Relaxed structures from a DFT study of In on Ta's site in LiTaO3 (R3c)

They can include metastable forms and reference structures, such as a clean host or a free molecule. Learned potentials proposed many of the starting structures, and made any amorphous part.

A periodic cell (InLi16O48Ta15, charge -2), relaxed in r2SCAN:
80
Lattice="5.1374 -8.8982 0 -5.1374 -8.8982 0 -5.1374 -2.9661 -9.201" pbc="T T T"
Li -5.149 -11.829 -9.183
Li -7.664 -7.418 -9.181
Li -2.587 -7.447 -9.185
Li -0.001 -11.86 -9.06
Ta -5.138 -14.832 -8.48
Ta -7.712 -10.37 -8.474
Ta -2.574 -10.39 -8.472
Ta -5.122 -5.931 -8.476
O -4.222 -19.392 -7.598
O -1.637 -11.758 -7.598
O -4.402 -4.444 -7.594
O -4.14 -16.158 -7.52
O -6.784 -15.026 -7.519
O -1.646 -15.041 -7.521
O -4.479 -13.3 -7.525
O -6.699 -11.701 -7.518
O -4.233 -10.577 -7.524
O -7.04 -8.837 -7.529
O -1.921 -8.845 -7.528
O -4.131 -7.278 -7.523
Li -5.136 -8.896 -6.892
Li -2.51 -13.347 -6.839
Li -0.024 -8.94 -6.834
Li -2.589 -4.404 -6.832
Ta -2.583 -16.311 -6.176
Ta -5.13 -11.883 -6.176
In 0.004 -11.861 -6.171
Ta -2.557 -7.405 -6.175
O -3.561 -17.65 -5.223
O -3.263 -14.815 -5.217
O -1.07 -13.348 -5.191
O -6.087 -13.215 -5.215
O -3.485 -12.054 -5.216
O -5.77 -10.336 -5.218
O -0.747 -10.203 -5.18
O -3.568 -8.729 -5.212
O -6.066 -7.624 -5.212
O -0.923 -7.567 -5.213
O -3.224 -5.886 -5.225
O -3.323 -3.152 -5.179
Li 0 -14.826 -4.577
Li -2.561 -10.372 -4.566
Li 2.573 -10.383 -4.574
Li 0.004 -5.931 -4.5
Ta -2.501 -13.349 -3.91
Ta -0.033 -8.955 -3.911
Ta -5.138 -8.9 -3.891
Ta -2.595 -4.387 -3.908
O -1.645 -18.005 -2.924
O -1.588 -14.689 -2.864
O -4.215 -13.563 -2.943
O 0.911 -13.546 -2.921
O -1.91 -11.81 -2.92
O -4.129 -10.218 -2.924
O 1.009 -10.237 -2.919
O -1.65 -9.074 -2.862
O -4.491 -7.364 -2.93
O 0.645 -7.373 -2.942
O -1.562 -5.773 -2.945
O -1.884 -2.931 -2.865
Li 0.003 -11.864 -2.272
Li -2.54 -7.371 -2.244
Li 2.524 -7.409 -2.241
Li 0.029 -3.003 -2.244
Ta -0.001 -14.843 -1.579
Ta -2.571 -10.376 -1.579
Ta 2.577 -10.382 -1.578
Ta 0.001 -5.933 -1.638
O -3.569 -11.733 -0.657
O 1.904 -8.84 -0.657
O -3.466 -6.12 -0.656
O -0.991 -16.158 -0.617
O -0.638 -13.298 -0.616
O 1.569 -11.703 -0.611
O -0.923 -10.587 -0.608
O -3.221 -8.859 -0.615
O -1.012 -7.253 -0.644
O 1.646 -6.152 -0.641
O -0.634 -4.403 -0.642
O -0.923 -1.679 -0.609

A periodic cell (InLi16O48Ta15), relaxed in r2SCAN:
80
Lattice="5.1374 -8.8982 0 -5.1374 -8.8982 0 -5.1374 -2.9661 -9.201" pbc="T T T"
Li -2.578 -7.408 -9.152
Li -5.15 -11.874 -9.144
Ta -5.135 -14.847 -8.515
Ta -7.69 -10.366 -8.45
Ta -2.611 -10.398 -8.491
Ta -5.102 -5.913 -8.521
O -4.433 -4.377 -7.661
O -1.61 -15.015 -7.565
O -1.823 -11.855 -7.6
O -4.169 -19.265 -7.522
O -4.087 -16.09 -7.488
O -6.79 -15.063 -7.547
O -4.553 -13.303 -7.497
O -6.75 -11.711 -7.455
O -4.278 -10.582 -7.524
O -1.936 -8.898 -7.495
O -6.977 -8.819 -7.518
O -4.118 -7.249 -7.543
Li -7.692 -13.406 -7.077
Li -2.686 -13.445 -6.979
Li -5.099 -8.882 -6.864
Li -5.121 -17.698 -6.837
In -0.142 -11.716 -6.452
Ta -2.485 -16.313 -6.216
Ta -5.132 -11.863 -6.166
Ta -2.558 -7.419 -6.203
O -2.946 -14.654 -5.271
O -3.54 -17.539 -5.211
O -6.238 -13.127 -5.205
O -3.462 -12.083 -5.212
O -5.778 -10.334 -5.197
O -0.75 -10.132 -5.212
O -3.553 -8.727 -5.209
O -6.002 -7.637 -5.216
O -0.906 -7.498 -5.244
O -3.219 -5.884 -5.227
O -0.483 -13.242 -4.935
O 0.795 -12.384 -4.683
Li -2.564 -10.374 -4.579
Li -5.047 -6.101 -4.482
Li 0.035 -5.907 -4.53
Li -2.496 -19.061 -4.421
Ta -5.104 -8.92 -3.869
Ta -0.069 -8.883 -3.944
Ta -2.558 -13.338 -3.808
Ta -2.597 -4.557 -3.839
O -2.076 -2.883 -3.056
O -1.851 -11.773 -2.951
O 1.002 -10.141 -2.959
O 0.645 -7.273 -2.973
O -1.64 -18.004 -2.934
O -4.193 -13.512 -2.938
O -4.105 -10.238 -2.916
O -1.648 -9.03 -2.865
O -4.511 -7.403 -2.871
O -1.565 -5.795 -2.9
O -1.584 -14.663 -2.826
O 1.015 -13.711 -2.705
Li 0.116 -11.899 -2.747
Li 2.532 -7.431 -2.317
Li -0.037 -2.959 -2.258
Li -2.59 -7.411 -2.182
Ta -2.52 -10.365 -1.587
Ta 2.518 -10.362 -1.602
Ta 0.025 -5.985 -1.567
Ta -0.015 -14.876 -1.488
O -3.535 -11.708 -0.659
O 1.855 -8.832 -0.681
O -0.62 -4.393 -0.687
O -0.936 -1.727 -0.718
O -0.997 -16.249 -0.558
O 1.562 -11.703 -0.627
O -0.914 -10.571 -0.581
O -3.175 -8.847 -0.598
O -0.965 -7.262 -0.593
O -3.462 -6.161 -0.582
O 1.671 -6.123 -0.623
O -0.668 -13.365 -0.523
Li -5.105 -8.991 -0.176
Li -2.522 -4.438 -0.035

A periodic cell (InLi16O48Ta15, charge +2), relaxed in r2SCAN:
80
Lattice="5.1374 -8.8982 0 -5.1374 -8.8982 0 -5.1374 -2.9661 -9.201" pbc="T T T"
Li -2.681 -16.353 -9.161
Li -7.636 -16.203 -9.133
Li -5.151 -11.846 -9.111
Ta -2.604 -10.222 -8.614
Ta -5.212 -6.271 -8.603
O -0.517 -12.584 -8.537
Ta -5.099 -14.825 -8.433
Ta -7.706 -10.409 -8.413
O -1.568 -12.008 -7.725
O -4.091 -16.167 -7.499
O -6.766 -15.045 -7.481
O -4.436 -13.329 -7.451
O -6.625 -11.705 -7.475
O -4.089 -10.639 -7.476
O -7.02 -8.868 -7.456
O -1.883 -8.872 -7.481
O -4.126 -7.304 -7.472
O -4.159 -19.504 -7.44
O -1.576 -15.036 -7.441
Li -5.096 -17.83 -6.97
Li -5.109 -8.983 -6.832
Li -2.533 -13.483 -6.72
Li -7.43 -13.322 -6.636
Ta -5.041 -11.885 -6.159
Ta -2.566 -16.345 -6.141
Ta -2.538 -7.388 -6.134
In 0.014 -11.786 -6.012
O -3.577 -17.67 -5.186
O -3.212 -14.814 -5.184
O -1.026 -13.312 -5.173
O -5.711 -10.342 -5.189
O -0.847 -10.173 -5.15
O -3.541 -8.714 -5.161
O -3.2 -5.867 -5.21
O -3.285 -3.214 -5.181
O -6.054 -13.175 -5.142
O -3.439 -12.061 -5.143
O -6.064 -7.627 -5.13
O -0.897 -7.513 -5.149
Li -7.647 -10.383 -4.876
Li -5.076 -14.769 -4.608
Li 0.021 -14.815 -4.565
Li -2.623 -10.378 -4.489
Ta -0.11 -8.908 -3.962
Ta -2.48 -13.381 -3.867
Ta -5.11 -8.886 -3.894
Ta -2.555 -4.382 -3.842
O -1.535 -14.696 -2.852
O -4.196 -13.601 -2.899
O 0.939 -13.548 -2.881
O 0.93 -10.281 -2.931
O 0.725 -7.427 -2.88
O -1.555 -5.824 -2.911
O -1.583 -18.046 -2.82
Li -5.065 -11.885 -2.808
O -1.954 -11.84 -2.811
O -4.127 -10.195 -2.832
O -1.631 -9.082 -2.807
O -4.491 -7.425 -2.795
O -1.86 -2.944 -2.76
Li -2.483 -16.335 -2.417
Li -0.067 -11.907 -2.192
Li -2.578 -7.416 -2.172
Ta 2.36 -10.341 -1.693
Ta -0.013 -6.082 -1.744
Ta 0.038 -14.785 -1.548
Ta -2.533 -10.37 -1.523
Li -5.045 -8.748 -1.03
O 1.91 -8.822 -0.653
O -1 -16.133 -0.602
O -0.627 -13.281 -0.574
O 1.563 -11.701 -0.591
O -3.175 -8.827 -0.589
O -0.971 -7.255 -0.587
O -3.485 -6.15 -0.557
O 1.629 -6.047 -0.557
O -0.748 -4.497 -0.604
O -0.906 -10.591 -0.547
O -3.626 -11.578 -0.398
O -0.999 -1.642 -0.412

A periodic cell (InLi16O48Ta15, charge +4, atomic moments summing to 1.7 μB), relaxed in r2SCAN:
80
Lattice="5.1374 -8.8982 0 -5.1374 -8.8982 0 -5.1374 -2.9661 -9.201" pbc="T T T"
Li -2.576 -7.372 -9.178
Ta -5.159 -14.846 -8.509
Ta -2.62 -10.409 -8.491
Ta -7.717 -10.344 -8.485
Ta -5.144 -5.94 -8.479
O -4.248 -19.171 -7.627
O -4.601 -13.241 -7.598
O -1.826 -11.858 -7.595
O -7.041 -8.79 -7.556
O -4.107 -16.048 -7.47
O -6.783 -15.121 -7.534
O -1.625 -15.001 -7.499
O -4.303 -10.532 -7.542
O -1.922 -8.952 -7.459
O -4.123 -7.268 -7.509
O -4.439 -4.437 -7.547
O -6.847 -11.665 -7.382
Li -7.683 -13.429 -7.273
Li -2.744 -13.453 -7.029
Li -5.124 -17.598 -6.91
Li -5.161 -8.838 -6.89
In -0.074 -11.698 -6.559
Ta -5.106 -11.78 -6.275
Ta -2.515 -16.336 -6.21
Ta -2.609 -7.463 -6.204
O -5.979 -13.292 -5.255
O -0.919 -7.704 -5.256
O -3.594 -17.569 -5.212
O -3.021 -14.681 -5.232
O -3.477 -12.096 -5.247
O -5.806 -10.373 -5.183
O -3.592 -8.754 -5.202
O -6.031 -7.662 -5.233
O -3.153 -5.892 -5.158
O -0.818 -10.369 -5.091
Li -4.952 -15.003 -4.944
O 1.248 -12.284 -4.862
Li -2.554 -19.103 -4.45
Li -2.674 -10.395 -4.522
Li -5.039 -6.201 -4.519
O 0.283 -12.826 -4.025
Ta -2.16 -4.6 -3.961
Ta -5.159 -8.931 -3.888
Ta -2.786 -13.322 -3.789
Ta -0.01 -8.8 -3.819
O -1.493 -14.536 -2.988
O 0.98 -13.467 -2.996
O -1.939 -11.767 -3.007
O 0.985 -10.226 -2.98
O -1.954 -2.975 -2.994
O -1.671 -18.034 -2.936
O -4.149 -10.212 -2.895
O -1.631 -9.043 -2.855
O -4.552 -7.331 -2.945
O 0.689 -7.29 -2.93
O -4.328 -13.487 -2.849
O -1.554 -5.893 -2.832
Li 2.558 -7.453 -2.324
Li -2.66 -7.429 -2.243
Li -0.05 -2.904 -2.163
Li -0.117 -11.662 -2.128
Ta -2.6 -10.352 -1.584
Ta 2.529 -10.392 -1.597
Ta -0.096 -14.918 -1.52
Ta 0.012 -5.982 -1.467
O 1.519 -11.726 -0.669
O 1.875 -8.857 -0.681
O -3.494 -6.101 -0.736
O -0.957 -1.748 -0.666
O -1.035 -16.236 -0.62
O -0.657 -13.323 -0.632
O -3.58 -11.69 -0.625
O -0.955 -10.614 -0.637
O -3.216 -8.83 -0.6
O 1.696 -6.114 -0.62
O -0.652 -4.43 -0.591
O -0.963 -7.296 -0.548
Li -5.144 -8.99 -0.246
Li -0.007 -8.98 -0.065
Li 2.56 -13.333 -0.029

A periodic cell (InLi16O48Ta15, charge -1, atomic moments summing to 0.9 μB), relaxed in r2SCAN:
80
Lattice="5.1374 -8.8982 0 -5.1374 -8.8982 0 -5.1374 -2.9661 -9.201" pbc="T T T"
Li -5.139 -11.857 -9.189
Li -7.674 -7.416 -9.185
Li -2.572 -7.433 -9.184
Li -0.003 -11.874 -9.084
Ta -5.136 -14.838 -8.478
Ta -7.718 -10.376 -8.479
Ta -2.572 -10.391 -8.476
Ta -5.119 -5.934 -8.481
O -4.226 -19.391 -7.602
O -1.651 -11.764 -7.606
O -4.409 -4.45 -7.6
O -4.132 -16.155 -7.517
O -6.779 -15.04 -7.521
O -1.638 -15.043 -7.526
O -4.499 -13.296 -7.519
O -6.729 -11.703 -7.496
O -4.241 -10.581 -7.528
O -1.923 -8.858 -7.519
O -7.04 -8.84 -7.532
O -4.124 -7.276 -7.522
Li -2.542 -13.358 -6.87
Li -5.133 -8.891 -6.89
Li -2.585 -4.449 -6.868
Li -0.016 -8.922 -6.837
Ta -2.562 -16.321 -6.189
Ta -5.128 -11.857 -6.19
In -0.02 -11.861 -6.233
Ta -2.559 -7.409 -6.174
O -3.554 -17.636 -5.223
O -3.218 -14.788 -5.229
O -1.055 -13.339 -5.192
O -6.137 -13.183 -5.208
O -3.501 -12.063 -5.212
O -5.774 -10.329 -5.22
O -0.722 -10.212 -5.178
O -3.564 -8.735 -5.211
O -6.054 -7.628 -5.215
O -0.92 -7.572 -5.212
O -3.212 -5.882 -5.217
O -3.314 -3.153 -5.201
Li -2.551 -19.254 -4.563
Li -2.563 -10.377 -4.57
Li -5.123 -5.95 -4.585
Li 0.015 -5.936 -4.513
Ta -2.535 -13.351 -3.879
Ta -5.131 -8.9 -3.886
Ta -0.027 -8.95 -3.91
Ta -2.564 -4.468 -3.84
O -4.231 -13.566 -2.95
O -1.638 -18.017 -2.925
O -1.592 -14.683 -2.864
O 0.911 -13.534 -2.928
O -1.903 -11.816 -2.926
O -4.123 -10.221 -2.927
O 1.019 -10.244 -2.929
O -1.642 -9.084 -2.866
O -4.494 -7.357 -2.929
O 0.647 -7.36 -2.942
O -1.563 -5.807 -2.92
O -1.893 -2.954 -2.869
Li 2.535 -7.425 -2.254
Li 0.006 -11.86 -2.246
Li -2.556 -7.405 -2.239
Li 0.024 -2.996 -2.244
Ta -0.012 -14.851 -1.574
Ta -2.569 -10.373 -1.578
Ta 2.576 -10.385 -1.579
Ta 0.02 -5.957 -1.603
O -3.567 -11.736 -0.663
O 1.909 -8.842 -0.653
O -3.469 -6.126 -0.656
O -0.992 -16.163 -0.616
O -0.633 -13.302 -0.617
O 1.566 -11.703 -0.612
O -0.923 -10.594 -0.609
O -3.22 -8.859 -0.616
O -1.003 -7.265 -0.63
O 1.662 -6.148 -0.636
O -0.628 -4.418 -0.641
O -0.923 -1.691 -0.619

A periodic cell (InLi16O48Ta15, charge +1, atomic moments summing to 0.9 μB), relaxed in r2SCAN:
80
Lattice="5.1374 -8.8982 0 -5.1374 -8.8982 0 -5.1374 -2.9661 -9.201" pbc="T T T"
Li -5.14 -11.892 -9.188
Li -2.566 -7.387 -9.157
Ta -5.124 -14.849 -8.514
Ta -7.688 -10.351 -8.471
Ta -2.605 -10.394 -8.484
Ta -5.108 -5.914 -8.507
O -6.782 -15.066 -7.557
O -1.809 -11.852 -7.606
O -4.423 -4.383 -7.61
O -4.165 -19.277 -7.535
O -4.09 -16.098 -7.5
O -1.609 -15 -7.548
O -4.556 -13.289 -7.523
O -6.749 -11.695 -7.463
O -4.27 -10.564 -7.529
O -1.928 -8.895 -7.487
O -6.989 -8.804 -7.542
O -4.114 -7.246 -7.537
Li -7.668 -13.402 -7.149
Li -2.698 -13.442 -6.995
Li -5.11 -8.86 -6.871
Li -5.116 -17.703 -6.834
In -0.129 -11.726 -6.462
Ta -2.495 -16.316 -6.215
Ta -5.125 -11.838 -6.195
Ta -2.552 -7.412 -6.208
O -3.006 -14.675 -5.263
O -3.537 -17.549 -5.21
O -6.203 -13.141 -5.22
O -3.464 -12.082 -5.225
O -5.77 -10.328 -5.206
O -0.701 -10.179 -5.209
O -3.545 -8.712 -5.206
O -6.006 -7.64 -5.231
O -0.908 -7.523 -5.242
O -3.219 -5.832 -5.244
O -0.618 -13.267 -4.962
Li -5.032 -14.857 -4.586
Li -2.54 -10.368 -4.574
Li -5.047 -6.129 -4.524
Li -2.472 -19.047 -4.413
O 0.467 -12.466 -4.399
Ta -5.097 -8.916 -3.877
Ta -0.05 -8.893 -3.93
Ta -2.486 -4.586 -3.856
Ta -2.611 -13.33 -3.82
O -2.058 -2.883 -3.08
O 0.649 -7.287 -2.966
O -1.628 -17.999 -2.935
O -1.559 -14.638 -2.853
O -4.229 -13.519 -2.926
O -1.893 -11.785 -2.95
O -4.113 -10.23 -2.913
O 1.011 -10.155 -2.948
O -1.648 -9.047 -2.884
O -4.507 -7.369 -2.91
O -1.553 -5.82 -2.892
O 1.065 -13.644 -2.72
Li 0.035 -11.823 -2.429
Li 2.538 -7.446 -2.333
Li -2.598 -7.435 -2.193
Li -0.029 -2.946 -2.232
Ta -2.535 -10.367 -1.591
Ta 2.539 -10.363 -1.605
Ta -0.038 -14.887 -1.51
Ta 0.053 -5.984 -1.544
O 1.881 -8.828 -0.684
O -0.613 -4.404 -0.663
O -0.921 -1.73 -0.712
O -0.981 -16.235 -0.564
O -0.654 -13.346 -0.564
O -3.541 -11.699 -0.642
O 1.571 -11.699 -0.633
O -0.902 -10.595 -0.625
O -3.175 -8.842 -0.607
O -0.953 -7.268 -0.597
O -3.46 -6.151 -0.636
O 1.701 -6.115 -0.627
Li -5.098 -8.985 -0.179
Li -2.521 -4.436 -0.027

A periodic cell (InLi16O48Ta15, charge +3, atomic moments summing to 0.9 μB), relaxed in r2SCAN:
80
Lattice="5.1374 -8.8982 0 -5.1374 -8.8982 0 -5.1374 -2.9661 -9.201" pbc="T T T"
Li -2.591 -7.389 -9.174
Ta -5.16 -14.857 -8.509
Ta -7.724 -10.351 -8.484
Ta -2.608 -10.403 -8.494
Ta -5.15 -5.937 -8.48
O -4.253 -19.195 -7.635
O -4.593 -13.248 -7.592
O -1.799 -11.839 -7.585
O -7.04 -8.798 -7.556
O -4.129 -16.067 -7.462
O -6.8 -15.098 -7.548
O -1.647 -15.009 -7.523
O -4.293 -10.539 -7.542
O -1.932 -8.928 -7.486
O -4.134 -7.262 -7.506
O -4.486 -4.42 -7.53
O -6.846 -11.672 -7.381
Li -7.723 -13.415 -7.272
Li -2.725 -13.44 -7.038
Li -5.145 -17.641 -6.867
Li -5.154 -8.838 -6.901
In -0.075 -11.675 -6.497
Ta -5.103 -11.782 -6.27
Ta -2.516 -16.335 -6.209
Ta -2.604 -7.448 -6.198
O -3.461 -12.088 -5.25
O -0.921 -7.639 -5.258
O -3.575 -17.565 -5.207
O -3.021 -14.673 -5.249
O -5.989 -13.279 -5.246
O -5.805 -10.372 -5.191
O -3.58 -8.756 -5.208
O -6.023 -7.655 -5.24
O -3.163 -5.89 -5.167
O -0.737 -10.301 -5.114
Li -4.952 -14.997 -4.913
O 1.303 -12.26 -4.862
Li -2.579 -10.391 -4.557
Li -5.032 -6.177 -4.51
Li 2.583 -10.209 -4.434
O 0.271 -12.808 -4.044
Ta -2.192 -4.577 -3.955
Ta -5.144 -8.934 -3.889
Ta -0.054 -8.876 -3.88
Ta -2.78 -13.319 -3.787
O -1.503 -14.55 -2.994
O 0.973 -13.47 -2.982
O -1.971 -11.792 -2.959
O 1.006 -10.203 -2.953
O -1.927 -2.967 -2.974
O -1.657 -18.03 -2.935
O -4.337 -13.501 -2.875
O -4.15 -10.222 -2.897
O -1.655 -9.057 -2.861
O -4.545 -7.339 -2.948
O 0.638 -7.31 -2.944
O -1.6 -5.876 -2.821
Li 2.516 -7.468 -2.346
Li -0.106 -11.666 -2.158
Li -2.659 -7.437 -2.24
Li -0.046 -2.918 -2.147
Ta -2.602 -10.363 -1.584
Ta 2.541 -10.397 -1.596
Ta -0.091 -14.911 -1.534
Ta 0.001 -6.015 -1.499
O 1.529 -11.722 -0.652
O 1.883 -8.857 -0.674
O -3.496 -6.106 -0.733
O -0.94 -1.74 -0.665
O -1.028 -16.229 -0.623
O -0.66 -13.327 -0.63
O -3.582 -11.692 -0.607
O -0.948 -10.616 -0.644
O -3.225 -8.839 -0.592
O -0.973 -7.314 -0.551
O 1.688 -6.133 -0.64
O -0.631 -4.442 -0.6
Li -5.145 -8.984 -0.191
Li -0.002 -8.981 -0.071
Li -2.555 -4.441 -0.037

A periodic cell (InLi16O48Ta15, charge +1, atomic moments summing to 0.9 μB), relaxed in r2SCAN:
80
Lattice="5.1374 -8.8982 0 -5.1374 -8.8982 0 -5.1374 -2.9661 -9.201" pbc="T T T"
Li -2.66 -16.372 -9.119
Li -7.69 -16.19 -9.139
Li -5.133 -11.849 -9.108
Ta -5.284 -6.124 -8.655
Ta -2.592 -10.237 -8.624
Ta -5.101 -14.829 -8.445
Ta -7.711 -10.398 -8.408
O -0.387 -12.601 -8.126
O -1.586 -12.027 -7.643
O -4.114 -16.175 -7.502
O -6.761 -15.03 -7.497
O -1.659 -15.036 -7.496
O -4.436 -13.332 -7.473
O -6.62 -11.702 -7.498
O -4.073 -10.657 -7.492
O -1.9 -8.856 -7.507
O -7.016 -8.845 -7.485
O -4.144 -7.165 -7.511
O -4.144 -19.426 -7.41
Li -5.125 -17.803 -6.895
Li -5.102 -8.91 -6.859
Li -2.558 -13.481 -6.688
Li -7.439 -13.312 -6.679
Ta -5.058 -11.888 -6.151
Ta -2.555 -7.387 -6.168
Ta -2.567 -16.344 -6.148
In 0.047 -11.771 -5.966
O -3.58 -17.662 -5.195
O -3.212 -14.815 -5.176
O -6.051 -13.221 -5.19
O -3.442 -12.072 -5.158
O -5.717 -10.345 -5.209
O -0.849 -10.162 -5.151
O -3.574 -8.714 -5.227
O -6.058 -7.617 -5.177
O -0.921 -7.539 -5.172
O -3.223 -5.876 -5.221
O -3.25 -3.232 -5.238
O -1.027 -13.301 -5.143
Li -7.644 -10.403 -4.666
Li -5.086 -14.808 -4.619
Li 0.007 -14.833 -4.569
Li -2.64 -10.368 -4.53
Ta -2.491 -13.368 -3.853
Ta -5.119 -8.885 -3.891
Ta -0.074 -8.932 -3.93
Ta -2.572 -4.43 -3.885
O 0.972 -10.276 -2.957
O -1.625 -18.029 -2.919
O -4.204 -13.556 -2.87
O 0.931 -13.556 -2.896
O -4.101 -10.178 -2.874
O -4.489 -7.386 -2.864
O 0.708 -7.397 -2.896
O -1.555 -5.824 -2.916
O -1.902 -2.942 -2.905
O -1.562 -14.701 -2.835
O -1.932 -11.826 -2.822
O -1.626 -9.055 -2.807
Li -5.115 -11.833 -2.515
Li -2.518 -16.353 -2.416
Li -0.025 -11.894 -2.205
Li -2.587 -7.414 -2.172
Ta 2.472 -10.398 -1.651
Ta -0.022 -6.053 -1.734
Ta 0.033 -14.807 -1.555
Ta -2.517 -10.357 -1.534
O -0.939 -1.818 -0.772
Li -5.103 -8.921 -0.72
O -0.96 -16.176 -0.583
O -0.635 -13.299 -0.586
O 1.554 -11.726 -0.621
O -0.886 -10.579 -0.568
O 1.965 -8.854 -0.643
O -3.18 -8.821 -0.581
O -0.959 -7.247 -0.588
O -3.474 -6.15 -0.585
O 1.649 -6.082 -0.579
O -0.714 -4.492 -0.59
O -3.594 -11.559 -0.437

A periodic cell (InLi16O48Ta15, charge +1, atomic moments summing to 0.8 μB), relaxed in r2SCAN:
80
Lattice="5.1374 -8.8982 0 -5.1374 -8.8982 0 -5.1374 -2.9661 -9.201" pbc="T T T"
Li -5.133 -11.923 -9.172
Li -2.574 -7.389 -9.148
Ta -5.148 -14.854 -8.494
Ta -7.688 -10.351 -8.457
Ta -2.646 -10.372 -8.515
Ta -5.114 -5.916 -8.507
O -1.891 -11.876 -7.666
O -4.186 -19.169 -7.58
O -4.471 -4.38 -7.618
O -4.093 -16.075 -7.476
O -6.795 -15.071 -7.537
O -1.618 -15.011 -7.54
O -4.59 -13.278 -7.522
O -4.301 -10.574 -7.538
O -1.938 -8.909 -7.495
O -6.987 -8.806 -7.52
O -4.117 -7.24 -7.52
O -6.803 -11.702 -7.407
Li -2.736 -13.46 -7.013
Li -7.723 -13.419 -7.033
Li -5.106 -8.872 -6.874
Li -5.133 -17.636 -6.829
In -0.201 -11.609 -6.596
Ta -2.483 -16.316 -6.204
Ta -5.154 -11.85 -6.181
Ta -2.567 -7.433 -6.186
O -2.998 -14.658 -5.252
O -3.533 -17.542 -5.193
O -6.196 -13.15 -5.179
O -3.469 -12.088 -5.222
O -5.788 -10.326 -5.203
O -0.725 -10.188 -5.191
O -3.558 -8.745 -5.206
O -6.002 -7.612 -5.204
O -0.903 -7.551 -5.244
O -3.179 -5.895 -5.184
O -0.128 -13.081 -4.955
O 1.035 -12.381 -4.9
Li -5.081 -14.881 -4.61
Li -2.554 -10.388 -4.572
Li -2.504 -19.084 -4.427
Li -5.034 -6.095 -4.399
Ta -5.111 -8.924 -3.879
Ta -0.049 -8.918 -3.933
Ta -2.706 -13.333 -3.783
Ta -2.497 -4.588 -3.777
O -1.884 -11.803 -2.971
O 1.013 -10.223 -2.976
O 0.647 -7.298 -2.953
O -1.994 -2.915 -3.003
O -1.638 -18.013 -2.933
O -1.538 -14.601 -2.928
O -4.291 -13.506 -2.906
O -4.121 -10.231 -2.901
O -1.641 -9.063 -2.871
O -4.509 -7.391 -2.884
O 1.018 -13.626 -2.767
O -1.569 -5.881 -2.846
Li -2.579 -16.327 -2.338
Li 0.03 -11.886 -2.313
Li -2.61 -7.464 -2.193
Li -0.068 -2.933 -2.21
Ta -2.54 -10.376 -1.59
Ta 2.52 -10.371 -1.598
Ta 0.008 -14.853 -1.522
Ta 0.004 -6.016 -1.534
O 1.851 -8.825 -0.712
O -0.938 -1.736 -0.703
O -1.013 -16.198 -0.607
O -0.655 -13.33 -0.572
O -3.549 -11.704 -0.641
O 1.556 -11.697 -0.617
O -0.91 -10.604 -0.624
O -3.177 -8.851 -0.599
O -0.95 -7.309 -0.558
O -3.447 -6.15 -0.632
O 1.684 -6.101 -0.644
O -0.626 -4.429 -0.643
Li -5.131 -8.968 -0.318
Li -2.529 -4.429 -0.007

A periodic cell (InLi16O48Ta15, charge -1, atomic moments summing to 0.9 μB), relaxed in r2SCAN:
80
Lattice="5.1374 -8.8982 0 -5.1374 -8.8982 0 -5.1374 -2.9661 -9.201" pbc="T T T"
Li -0.008 -11.865 -9.177
Li -5.126 -11.843 -9.161
Li -7.671 -7.421 -9.165
Li -2.593 -7.424 -9.163
Ta -5.138 -14.827 -8.505
Ta -7.711 -10.379 -8.483
Ta -2.568 -10.395 -8.474
Ta -5.118 -5.916 -8.477
O -4.252 -19.354 -7.605
O -1.657 -11.792 -7.595
O -4.37 -4.432 -7.59
O -4.121 -16.131 -7.503
O -6.774 -15.053 -7.502
O -1.613 -15.012 -7.481
O -4.511 -13.288 -7.507
O -6.744 -11.69 -7.47
O -4.238 -10.582 -7.518
O -1.911 -8.882 -7.487
O -7.049 -8.831 -7.528
O -4.119 -7.277 -7.525
Li -2.591 -13.364 -6.883
Li -5.134 -8.893 -6.879
Li 0.002 -8.858 -6.864
Li -2.551 -4.465 -6.847
In -0.001 -11.854 -6.266
Ta -2.566 -16.317 -6.184
Ta -5.135 -11.865 -6.177
Ta -2.572 -7.413 -6.181
O -3.57 -17.635 -5.22
O -3.226 -14.78 -5.219
O -6.121 -13.203 -5.208
O -3.491 -12.057 -5.209
O -5.78 -10.331 -5.209
O -3.571 -8.728 -5.204
O -6.064 -7.619 -5.203
O -0.917 -7.598 -5.211
O -3.206 -5.878 -5.224
O -0.991 -13.277 -5.079
O -0.727 -10.291 -5.078
O -3.424 -3.122 -5.076
Li -2.597 -10.376 -4.559
Li 2.569 -10.351 -4.558
Li -5.101 -5.952 -4.572
Li 0.006 -5.935 -4.532
Ta -2.564 -13.342 -3.901
Ta -5.142 -8.9 -3.867
Ta -0.027 -8.903 -3.893
Ta -2.572 -4.421 -3.893
Li 0.001 -11.849 -3.312
O -1.647 -18.018 -2.912
O 0.918 -13.569 -2.914
O -4.241 -13.548 -2.921
O -1.936 -11.8 -2.921
O -4.117 -10.202 -2.913
O 1.022 -10.215 -2.918
O -4.518 -7.35 -2.923
O 0.659 -7.347 -2.926
O -1.563 -5.794 -2.912
O -1.883 -2.95 -2.851
O -1.625 -14.669 -2.843
O -1.63 -9.055 -2.837
Li -2.588 -7.391 -2.24
Li 2.551 -7.435 -2.232
Li 0.025 -2.959 -2.219
Ta -0.021 -14.805 -1.569
Ta -2.536 -10.378 -1.569
Ta 2.554 -10.412 -1.569
Ta -0.002 -5.937 -1.592
O -3.567 -11.724 -0.652
O -1.003 -16.158 -0.617
O -3.216 -8.843 -0.614
O 1.905 -8.845 -0.647
O -1.001 -7.256 -0.606
O -3.473 -6.119 -0.644
O 1.646 -6.144 -0.615
O -0.639 -4.404 -0.615
O -0.918 -1.686 -0.61
O -0.666 -13.332 -0.546
O 1.604 -11.706 -0.548
O -0.941 -10.551 -0.541
